Relaxed structures: SnSiGe2

In SnSiGe2, one Si atom in 9 (site 3 of 3) was replaced by B or In. All runs used one cell of 36 atoms, in which the atoms and the lattice relaxed.

B substituting for Si (site 3 of 3) in SnSiGe2 (P3m1), 1 in 9, relaxed in PBE (GPAW):
{"group": "P31m", "cell": {"a": 7.147, "c": 20.484}, "sites": [["B", "1a", 0, 0, 0.3388], ["Ge", "1a", 0, 0, 0.4436], ["Ge", "1a", 0, 0, 0.9699], ["Ge", "2b", "1/3", "2/3", 0.4542], ["Ge", "2b", "1/3", "2/3", 0.9691], ["Ge", "3c", 0, 0.2999, 0.3084], ["Ge", "3c", 0, 0.3335, 0.7872], ["Ge", "3c", 0, 0.6644, 0.1238], ["Ge", "3c", 0, 0.6689, 0.6063], ["Si", "2b", "1/3", "2/3", 0.3358], ["Si", "3c", 0, 0.6655, 0.006], ["Si", "3c", 0, 0.6708, 0.4883], ["Sn", "1a", 0, 0, 0.8383], ["Sn", "2b", "1/3", "2/3", 0.8381], ["Sn", "3c", 0, 0.3299, 0.1771], ["Sn", "3c", 0, 0.3348, 0.6578]]}

In substituting for Si (site 3 of 3) in SnSiGe2 (P3m1), 1 in 9, spin-polarized, relaxed in PBE (GPAW):
{"group": "P31m", "cell": {"a": 7.292, "c": 20.492}, "sites": [["Ge", "1a", 0, 0, 0.4633], ["Ge", "1a", 0, 0, 0.9689], ["Ge", "2b", "1/3", "2/3", 0.4562], ["Ge", "2b", "1/3", "2/3", 0.9697], ["Ge", "3c", 0, 0.3331, 0.7895], ["Ge", "3c", 0, 0.355, 0.3014], ["Ge", "3c", 0, 0.665, 0.6111], ["Ge", "3c", 0, 0.6698, 0.1216], ["In", "1a", 0, 0, 0.3335], ["Si", "2b", "1/3", "2/3", 0.3354], ["Si", "3c", 0, 0.6661, 0.4923], ["Si", "3c", 0, 0.6679, 0.0031], ["Sn", "1a", 0, 0, 0.838], ["Sn", "2b", "1/3", "2/3", 0.8381], ["Sn", "3c", 0, 0.3319, 0.6596], ["Sn", "3c", 0, 0.3375, 0.1706]]}
